Relaxed structures: Mn2NiCuSb2

A uniaxial stress strained Mn2NiCuSb2 along [0001]. Positive strain is tensile. Indices refer to the conventional cell of the ordered crystal (R3m). On the cubic axes of the simpler crystal in which Ni and Cu aren't told apart, [0001] is of the type <111>. The atoms and the rest of the lattice relaxed, so that the only stress is the imposed one.

Mn2NiCuSb2 (R3m), spin-polarized, relaxed in PBEsol (VASP):
{"group": "R3m", "cell": {"a": 4.177, "c": 20.484}, "sites": [["Cu", "3a", 0, 0, 0.4996], ["Mn", "3a", 0, 0, 0.1224], ["Mn", "3a", 0, 0, 0.6274], ["Ni", "3a", 0, 0, 0.0005], ["Sb", "3a", 0, 0, 0.3727], ["Sb", "3a", 0, 0, 0.8774]]}

Mn2NiCuSb2 (R3m), -1.6% uniaxial strain along [0001], spin-polarized, relaxed in PBEsol (VASP):
{"group": "R3m", "cell": {"a": 4.196, "c": 20.156}, "sites": [["Cu", "3a", 0, 0, 0.4997], ["Mn", "3a", 0, 0, 0.1232], ["Mn", "3a", 0, 0, 0.628], ["Ni", "3a", 0, 0, 0.0006], ["Sb", "3a", 0, 0, 0.3719], ["Sb", "3a", 0, 0, 0.8766]]}

Mn2NiCuSb2 (R3m), -0.8% uniaxial strain along [0001], spin-polarized, relaxed in PBEsol (VASP):
{"group": "R3m", "cell": {"a": 4.187, "c": 20.32}, "sites": [["Cu", "3a", 0, 0, 0.5003], ["Mn", "3a", 0, 0, 0.3723], ["Mn", "3a", 0, 0, 0.8772], ["Ni", "3a", 0, 0, 0.9994], ["Sb", "3a", 0, 0, 0.123], ["Sb", "3a", 0, 0, 0.6277]]}

Mn2NiCuSb2 (R3m), +0.8% uniaxial strain along [0001], spin-polarized, relaxed in PBEsol (VASP):
{"group": "R3m", "cell": {"a": 4.168, "c": 20.647}, "sites": [["Cu", "3a", 0, 0, 0.5004], ["Mn", "3a", 0, 0, 0.373], ["Mn", "3a", 0, 0, 0.878], ["Ni", "3a", 0, 0, 0.9996], ["Sb", "3a", 0, 0, 0.1222], ["Sb", "3a", 0, 0, 0.627]]}

Mn2NiCuSb2 (R3m), +1.6% uniaxial strain along [0001], spin-polarized, relaxed in PBEsol (VASP):
{"group": "R3m", "cell": {"a": 4.159, "c": 20.811}, "sites": [["Cu", "3a", 0, 0, 0.5005], ["Mn", "3a", 0, 0, 0.3733], ["Mn", "3a", 0, 0, 0.8783], ["Ni", "3a", 0, 0, 0.9996], ["Sb", "3a", 0, 0, 0.1218], ["Sb", "3a", 0, 0, 0.6266]]}

Mn2NiCuSb2 (R3m), +1.6% uniaxial strain along [0001], other dimensions held, spin-polarized, relaxed in PBEsol (VASP):
{"group": "R3m", "cell": {"a": 4.177, "c": 20.811}, "sites": [["Cu", "3a", 0, 0, 0.4996], ["Mn", "3a", 0, 0, 0.1218], ["Mn", "3a", 0, 0, 0.627], ["Ni", "3a", 0, 0, 0.0004], ["Sb", "3a", 0, 0, 0.3732], ["Sb", "3a", 0, 0, 0.8781]]}
